Pt5Cd (C2/m)

Pt5Cd was derived from Pt5Zn (C2/m) by replacing Zn by Cd.

The DFT code relaxed the cell in r2SCAN, with the DFT code's soft PAW datasets, plane waves to 500 eV, Gaussian smearing of 0.1 eV. A copy was also relaxed with the hybrid HSE06, PBEsol and the machine-learned potential MACE-MPA-0.

Computing times, on virtual CPUs of a shared Intel Xeon server
Method | k-points | One run
r2SCAN | 14×7×14 | 2.6 min on 2 CPUs
PBEsol | 14×7×14 | 3.2 min on 1 CPU
r2SCAN+SOC | 14×7×14 | 2.4 min on 6 CPUs
HSE06 | 11×6×11 | 97 s on 12 CPUs
MACE-MPA-0 | n/a | under 1 s on 1 CPU
One run is the wall time to compute the 6-atom cell from scratch, at fixed geometry with those k-points, plus any analysis of its bands, orbitals and charges, which differs between methods.

HSE06 tends to make a metal's bands too wide and its moments too large, so a GGA is often nearer to measurement. The density of states is a broadened average over interpolated bands, and can be 20% or more from the value at the Fermi level itself.

The crystal is monoclinic (C2/m). Its primitive cell in extended XYZ format, in Å:
6
Lattice="0 2.8003 0 -1.3204 0 5.4426 6.1967 -1.4001 0.0662" pbc="T T T"
Cd -0.66 0 2.721
Pt 0 0 0
Pt 3.194 0 3.684
Pt 1.682 1.4 1.824
Pt 3.952 0 0.937
Pt 0.925 1.4 4.572

Property | r2SCAN | HSE06 | PBEsol | MACE-MPA-0
Formation energy (eV/atom) | −0.157 | −0.190 | −0.124 | −0.118
Volume per atom (Å³) | 15.78 | 15.67 | 15.49 | 16.15
Bulk modulus (GPa) | n/a | n/a | 244 | 209
Density of states at E_F (states/eV per atom) | 1.00 | 0.70 | 1.06 | n/a
Shear modulus (GPa) | n/a | n/a | 72 | 57
Debye temperature from elasticity (K) | n/a | n/a | 259 | 232
Highest phonon at Γ (cm⁻¹) | 198 | n/a | 202 | 185

It has no band gap in r2SCAN, and the states at the Fermi level are mainly Pt d. It has none in HSE06 either.

At 0 K, r2SCAN finds no imaginary vibration at the zone centre.